Relaxed structures: Mo4Se5Te3

Biaxial strain was applied to Mo4Se5Te3 in the (001) plane. Positive strain is tensile. Indices refer to the conventional cell of the ordered crystal (Pm). On the hexagonal axes of the simpler crystal in which Se and Te aren't told apart, (001) is of the type {0001}. The atoms and the rest of the lattice relaxed, so that the only stress is the imposed one.

Mo4Se5Te3 (Pm), relaxed in PBE+D3(BJ) (our DFT code):
{"group": "Pm", "cell": {"a": 5.808, "b": 3.36, "c": 13.228, "beta": 90.8}, "sites": [["Mo", "1a", 0.3329, 0, 0.2566], ["Mo", "1a", 0.6825, 0, 0.7464], ["Mo", "1b", 0.1626, 0.5, 0.7473], ["Mo", "1b", 0.8222, 0.5, 0.2563], ["Se", "1a", 0.6577, 0, 0.1309], ["Se", "1a", 0.667, 0, 0.3823], ["Se", "1b", 0.1631, 0.5, 0.3784], ["Se", "1b", 0.8343, 0.5, 0.6201], ["Se", "1b", 0.8405, 0.5, 0.8734], ["Te", "1a", 0.3355, 0, 0.6076], ["Te", "1a", 0.3467, 0, 0.886], ["Te", "1b", 0.1549, 0.5, 0.115]]}

Mo4Se5Te3 (Pm), relaxed in r2SCAN+D3(BJ)-ATM (our DFT code):
{"group": "Pm", "cell": {"a": 5.869, "b": 3.394, "c": 13.716, "beta": 90.87}, "sites": [["Mo", "1a", 0.3326, 0, 0.2568], ["Mo", "1a", 0.6826, 0, 0.7461], ["Mo", "1b", 0.1627, 0.5, 0.7466], ["Mo", "1b", 0.8223, 0.5, 0.2566], ["Se", "1a", 0.6571, 0, 0.1375], ["Se", "1a", 0.6667, 0, 0.3767], ["Se", "1b", 0.1635, 0.5, 0.3729], ["Se", "1b", 0.8341, 0.5, 0.6258], ["Se", "1b", 0.8414, 0.5, 0.8668], ["Te", "1a", 0.3357, 0, 0.6134], ["Te", "1a", 0.3465, 0, 0.8793], ["Te", "1b", 0.1549, 0.5, 0.1215]]}

Mo4Se5Te3 (Pm), relaxed in LDA (SIESTA):
{"group": "Pm", "cell": {"a": 5.808, "b": 3.362, "c": 13.286, "beta": 90.87}, "sites": [["Mo", "1a", 0.3321, 0, 0.2571], ["Mo", "1a", 0.6829, 0, 0.7459], ["Mo", "1b", 0.1635, 0.5, 0.7466], ["Mo", "1b", 0.8217, 0.5, 0.2568], ["Se", "1a", 0.6566, 0, 0.1318], ["Se", "1a", 0.6667, 0, 0.3825], ["Se", "1b", 0.1629, 0.5, 0.3788], ["Se", "1b", 0.8345, 0.5, 0.6197], ["Se", "1b", 0.8417, 0.5, 0.8724], ["Te", "1a", 0.3359, 0, 0.6075], ["Te", "1a", 0.3475, 0, 0.8849], ["Te", "1b", 0.154, 0.5, 0.116]]}

Mo4Se5Te3 (Pm), -0.5% biaxial strain in the (001) plane, relaxed in PBE+D3(BJ) (our DFT code):
{"group": "Pm", "cell": {"a": 5.779, "b": 3.343, "c": 13.26, "beta": 90.8}, "sites": [["Mo", "1a", 0.3327, 0, 0.2566], ["Mo", "1a", 0.6822, 0, 0.7464], ["Mo", "1b", 0.163, 0.5, 0.7472], ["Mo", "1b", 0.8223, 0.5, 0.2563], ["Se", "1a", 0.6576, 0, 0.1308], ["Se", "1a", 0.667, 0, 0.3824], ["Se", "1b", 0.1631, 0.5, 0.3786], ["Se", "1b", 0.8344, 0.5, 0.62], ["Se", "1b", 0.8406, 0.5, 0.8734], ["Te", "1a", 0.3355, 0, 0.6073], ["Te", "1a", 0.3468, 0, 0.8862], ["Te", "1b", 0.1548, 0.5, 0.1148]]}

Mo4Se5Te3 (Pm), -0.5% biaxial strain in the (001) plane, relaxed in r2SCAN+D3(BJ)-ATM (our DFT code):
{"group": "Pm", "cell": {"a": 5.84, "b": 3.377, "c": 13.753, "beta": 90.87}, "sites": [["Mo", "1a", 0.3323, 0, 0.2568], ["Mo", "1a", 0.6823, 0, 0.7461], ["Mo", "1b", 0.1632, 0.5, 0.7466], ["Mo", "1b", 0.8223, 0.5, 0.2566], ["Se", "1a", 0.6569, 0, 0.1374], ["Se", "1a", 0.6667, 0, 0.3768], ["Se", "1b", 0.1635, 0.5, 0.3731], ["Se", "1b", 0.8341, 0.5, 0.6258], ["Se", "1b", 0.8416, 0.5, 0.8668], ["Te", "1a", 0.3357, 0, 0.6131], ["Te", "1a", 0.3467, 0, 0.8795], ["Te", "1b", 0.1547, 0.5, 0.1213]]}

Mo4Se5Te3 (Pm), -1% biaxial strain in the (001) plane, relaxed in PBE+D3(BJ) (our DFT code):
{"group": "Pm", "cell": {"a": 5.75, "b": 3.326, "c": 13.292, "beta": 90.8}, "sites": [["Mo", "1a", 0.3324, 0, 0.2566], ["Mo", "1a", 0.6819, 0, 0.7464], ["Mo", "1b", 0.1635, 0.5, 0.7472], ["Mo", "1b", 0.8224, 0.5, 0.2563], ["Se", "1a", 0.6575, 0, 0.1307], ["Se", "1a", 0.6669, 0, 0.3825], ["Se", "1b", 0.163, 0.5, 0.3788], ["Se", "1b", 0.8345, 0.5, 0.6199], ["Se", "1b", 0.8408, 0.5, 0.8735], ["Te", "1a", 0.3355, 0, 0.607], ["Te", "1a", 0.3469, 0, 0.8865], ["Te", "1b", 0.1547, 0.5, 0.1146]]}

Mo4Se5Te3 (Pm), -1% biaxial strain in the (001) plane, relaxed in r2SCAN+D3(BJ)-ATM (our DFT code):
{"group": "Pm", "cell": {"a": 5.811, "b": 3.36, "c": 13.792, "beta": 90.89}, "sites": [["Mo", "1a", 0.3318, 0, 0.2569], ["Mo", "1a", 0.6822, 0, 0.7461], ["Mo", "1b", 0.1639, 0.5, 0.7466], ["Mo", "1b", 0.8223, 0.5, 0.2567], ["Se", "1a", 0.6565, 0, 0.1374], ["Se", "1a", 0.6665, 0, 0.3769], ["Se", "1b", 0.1633, 0.5, 0.3733], ["Se", "1b", 0.8343, 0.5, 0.6257], ["Se", "1b", 0.8421, 0.5, 0.8667], ["Te", "1a", 0.3359, 0, 0.6129], ["Te", "1a", 0.347, 0, 0.8796], ["Te", "1b", 0.1543, 0.5, 0.1213]]}

Mo4Se5Te3 (Pm), -1.5% biaxial strain in the (001) plane, relaxed in PBE+D3(BJ) (our DFT code):
{"group": "Pm", "cell": {"a": 5.721, "b": 3.31, "c": 13.324, "beta": 90.8}, "sites": [["Mo", "1a", 0.3321, 0, 0.2567], ["Mo", "1a", 0.6816, 0, 0.7464], ["Mo", "1b", 0.164, 0.5, 0.7472], ["Mo", "1b", 0.8225, 0.5, 0.2563], ["Se", "1a", 0.6574, 0, 0.1305], ["Se", "1a", 0.6669, 0, 0.3826], ["Se", "1b", 0.163, 0.5, 0.379], ["Se", "1b", 0.8345, 0.5, 0.6198], ["Se", "1b", 0.841, 0.5, 0.8736], ["Te", "1a", 0.3356, 0, 0.6067], ["Te", "1a", 0.347, 0, 0.8868], ["Te", "1b", 0.1545, 0.5, 0.1144]]}

Mo4Se5Te3 (Pm), -1.5% biaxial strain in the (001) plane, relaxed in r2SCAN+D3(BJ)-ATM (our DFT code):
{"group": "Pm", "cell": {"a": 5.781, "b": 3.343, "c": 13.83, "beta": 90.89}, "sites": [["Mo", "1a", 0.3315, 0, 0.2569], ["Mo", "1a", 0.6819, 0, 0.7461], ["Mo", "1b", 0.1645, 0.5, 0.7465], ["Mo", "1b", 0.8223, 0.5, 0.2567], ["Se", "1a", 0.6563, 0, 0.1374], ["Se", "1a", 0.6664, 0, 0.3769], ["Se", "1b", 0.1633, 0.5, 0.3734], ["Se", "1b", 0.8344, 0.5, 0.6257], ["Se", "1b", 0.8423, 0.5, 0.8667], ["Te", "1a", 0.3359, 0, 0.6126], ["Te", "1a", 0.3472, 0, 0.8799], ["Te", "1b", 0.154, 0.5, 0.1211]]}

Mo4Se5Te3 (Pm), -1.5% biaxial strain in the (001) plane, relaxed in LDA (SIESTA):
{"group": "Pm", "cell": {"a": 5.721, "b": 3.311, "c": 13.399, "beta": 90.86}, "sites": [["Mo", "1a", 0.331, 0, 0.2571], ["Mo", "1a", 0.6823, 0, 0.7459], ["Mo", "1b", 0.1652, 0.5, 0.7465], ["Mo", "1b", 0.8217, 0.5, 0.2568], ["Se", "1a", 0.6559, 0, 0.1316], ["Se", "1a", 0.6662, 0, 0.3827], ["Se", "1b", 0.1625, 0.5, 0.3793], ["Se", "1b", 0.835, 0.5, 0.6197], ["Se", "1b", 0.8425, 0.5, 0.8724], ["Te", "1a", 0.3363, 0, 0.6067], ["Te", "1a", 0.348, 0, 0.8855], ["Te", "1b", 0.1533, 0.5, 0.1156]]}

Mo4Se5Te3 (Pm), -1.5% biaxial strain in the (001) plane, other dimensions held, relaxed in PBE+D3(BJ) (our DFT code):
{"group": "Pm", "cell": {"a": 5.721, "b": 3.31, "c": 13.228, "beta": 90.78}, "sites": [["Mo", "1a", 0.3324, 0, 0.2567], ["Mo", "1a", 0.6817, 0, 0.7464], ["Mo", "1b", 0.1637, 0.5, 0.7472], ["Mo", "1b", 0.8224, 0.5, 0.2564], ["Se", "1a", 0.6576, 0, 0.1297], ["Se", "1a", 0.667, 0, 0.3835], ["Se", "1b", 0.1629, 0.5, 0.3798], ["Se", "1b", 0.8345, 0.5, 0.6189], ["Se", "1b", 0.8406, 0.5, 0.8745], ["Te", "1a", 0.3355, 0, 0.6059], ["Te", "1a", 0.3469, 0, 0.8875], ["Te", "1b", 0.1547, 0.5, 0.1137]]}

Mo4Se5Te3 (Pm), -1.5% biaxial strain in the (001) plane, other dimensions held, relaxed in r2SCAN+D3(BJ)-ATM (our DFT code):
{"group": "Pm", "cell": {"a": 5.781, "b": 3.343, "c": 13.714, "beta": 90.85}, "sites": [["Mo", "1a", 0.3317, 0, 0.2568], ["Mo", "1a", 0.6819, 0, 0.7462], ["Mo", "1b", 0.1642, 0.5, 0.7467], ["Mo", "1b", 0.8223, 0.5, 0.2566], ["Se", "1a", 0.6567, 0, 0.1363], ["Se", "1a", 0.6664, 0, 0.3778], ["Se", "1b", 0.1631, 0.5, 0.3743], ["Se", "1b", 0.8345, 0.5, 0.6248], ["Se", "1b", 0.8419, 0.5, 0.8678], ["Te", "1a", 0.336, 0, 0.6118], ["Te", "1a", 0.347, 0, 0.8809], ["Te", "1b", 0.1543, 0.5, 0.1201]]}
